Relaxed structures: Al2CTe

In Al2CTe, one Al atom in 32 (4-fold site) was replaced by Si, Ga or Cd. All runs used one cell of 64 atoms, in which the atoms and the lattice relaxed.

Al2CTe (R3m), relaxed in PBEsol:
{"group": "R3m", "cell": {"a": 3.611, "c": 20.054}, "sites": [["Al", "3a", 0, 0, 0.5265], ["Al", "3a", 0, 0, 0.9698], ["C", "3a", 0, 0, 0.8734], ["Te", "3a", 0, 0, 0.3802]]}

Si substituting for Al (4-fold site) in Al2CTe (R3m), 1 in 32, relaxed in PBEsol:
{"group": "R3m", "cell": {"a": 14.485, "c": 19.946}, "sites": [["Al", "3a", 0, 0, 0.4733], ["Al", "9b", 0.0003, 0.5001, 0.4739], ["Al", "9b", 0.0003, 0.5001, 0.0293], ["Al", "9b", 0.0832, 0.1665, 0.6964], ["Al", "9b", 0.0851, 0.1702, 0.1397], ["Al", "9b", 0.1662, 0.0831, 0.8061], ["Al", "9b", 0.1665, 0.0832, 0.3625], ["Al", "18c", 0.0003, 0.2495, 0.4739], ["Al", "18c", 0.0016, 0.2532, 0.0307], ["C", "3a", 0, 0, 0.1204], ["C", "9b", 0.0832, 0.1664, 0.7934], ["C", "9b", 0.1664, 0.0832, 0.4596], ["C", "9b", 0.1669, 0.3338, 0.4599], ["C", "18c", 0.0002, 0.2508, 0.1274], ["Si", "3a", 0, 0, 0.0291], ["Te", "3a", 0, 0, 0.6198], ["Te", "9b", 0.0003, 0.5002, 0.6195], ["Te", "9b", 0.0832, 0.1665, 0.2855], ["Te", "9b", 0.1655, 0.0827, 0.9571], ["Te", "18c", 0.0008, 0.2503, 0.6195]]}

Ga substituting for Al (4-fold site) in Al2CTe (R3m), 1 in 32, relaxed in PBEsol:
{"group": "R3m", "cell": {"a": 14.451, "c": 20.048}, "sites": [["Al", "3a", 0, 0, 0.4736], ["Al", "9b", 0.0001, 0.5, 0.4736], ["Al", "9b", 0.0835, 0.167, 0.6967], ["Al", "9b", 0.0837, 0.1674, 0.1406], ["Al", "9b", 0.1665, 0.0833, 0.8068], ["Al", "9b", 0.1665, 0.0833, 0.3634], ["Al", "9b", 0.1668, 0.3336, 0.3633], ["Al", "18c", 0.0001, 0.25, 0.4733], ["Al", "18c", 0.0833, 0.4162, 0.6968], ["C", "3a", 0, 0, 0.1283], ["C", "9b", 0.0834, 0.1668, 0.7931], ["C", "9b", 0.1666, 0.0833, 0.4598], ["C", "9b", 0.1667, 0.3334, 0.4597], ["C", "18c", 0.0833, 0.4165, 0.7932], ["Ga", "3a", 0, 0, 0.0307], ["Te", "3a", 0, 0, 0.6203], ["Te", "9b", 0.0002, 0.5001, 0.6203], ["Te", "9b", 0.0834, 0.1667, 0.2864], ["Te", "9b", 0.1673, 0.0836, 0.9532], ["Te", "18c", 0, 0.2499, 0.6194]]}

Cd substituting for Al (4-fold site) in Al2CTe (R3m), 1 in 32, relaxed in PBEsol:
{"group": "R3m", "cell": {"a": 14.388, "c": 20.262}, "sites": [["Al", "3a", 0, 0, 0.4732], ["Al", "9b", 0.0001, 0.5001, 0.0305], ["Al", "9b", 0.0002, 0.5001, 0.4728], ["Al", "9b", 0.0827, 0.1654, 0.1431], ["Al", "9b", 0.0839, 0.1678, 0.6966], ["Al", "9b", 0.1667, 0.0834, 0.3643], ["Al", "9b", 0.1668, 0.0834, 0.8056], ["Al", "18c", 0.0829, 0.4162, 0.1391], ["Al", "18c", 0.0872, 0.4193, 0.697], ["C", "3a", 0, 0, 0.1417], ["C", "9b", 0, 0.5, 0.1258], ["C", "9b", 0.0835, 0.1669, 0.7919], ["C", "9b", 0.1669, 0.0834, 0.4598], ["C", "18c", 0.0841, 0.417, 0.7926], ["Cd", "3a", 0, 0, 0.0353], ["Te", "3a", 0, 0, 0.6201], ["Te", "9b", 0.0006, 0.5003, 0.621], ["Te", "9b", 0.0836, 0.1671, 0.2878], ["Te", "9b", 0.1698, 0.0849, 0.9475], ["Te", "18c", 0, 0.2505, 0.6196]]}
